In2Sb2S3Te3 (P2/m)

This crystal was derived from Bi2Sb2S3Te3 (P2/m; itself made from Bi2Te3 by substitution) by replacing Bi by In.

Structure relaxed by r2SCAN+D3(BJ) in the program VASP. Relaxed separately: rev-vdW-DF2 (VASP) and BEEF-vdW (VASP).

Computing times, on virtual CPUs of a shared Intel Xeon server
Method | k-points | One run
r2SCAN+D3(BJ) (VASP) | 5×7×3 | not given
r2SCAN+D3(BJ) (GPAW) | 5×7×3 | 3.8 min on 8 CPUs
rev-vdW-DF2 (VASP) | 5×7×3 | not given
BEEF-vdW (VASP) | 5×7×3 | not given
TPSS (VASP) | 5×7×3 | not given
HSE06+D3(BJ) (VASP) | 3×4×2 | not given
One run is the wall time to compute the 10-atom cell from scratch, at fixed geometry with those k-points, plus any analysis of its bands, orbitals and charges, which differs between methods.

The formation energy's elemental references include the S8 molecule. BEEF-vdW is a GGA with nonlocal correlation for dispersion forces, fitted with surface chemistry in mind. The density of states is a broadened average over interpolated bands, and can be 20% or more from the value at the Fermi level itself.

The crystal is monoclinic (P2/m). Its primitive cell in POSCAR format:
In2Sb2S3Te3
1.0
6.8444 0 0.2231
0 4.0426 0
-1.9752 0 9.842
S Sb Te In
3 2 3 2
Direct
0.7544 0 0.3116
0 0 0
0.2456 0 0.6884
0.6073 0 0.7955
0.3927 0 0.2045
0.2494 0.5 0.3778
0.5 0.5 0
0.7506 0.5 0.6222
0.1102 0.5 0.8204
0.8898 0.5 0.1796

Method | Formation energy (eV/atom) | Volume per atom (Å³) | Density of states at E_F (states/eV per atom)
r2SCAN+D3(BJ) | −0.368 | 27.41 | 0.24
rev-vdW-DF2 | −0.306 | 27.48 | 0.24
BEEF-vdW | −0.271 | 29.54 | 0.29

It has no band gap in r2SCAN+D3(BJ). With 6×10×4 k-points in place of 5×7×3, r2SCAN+D3(BJ) gives a density of states at E_F of 0.18 states/eV per atom.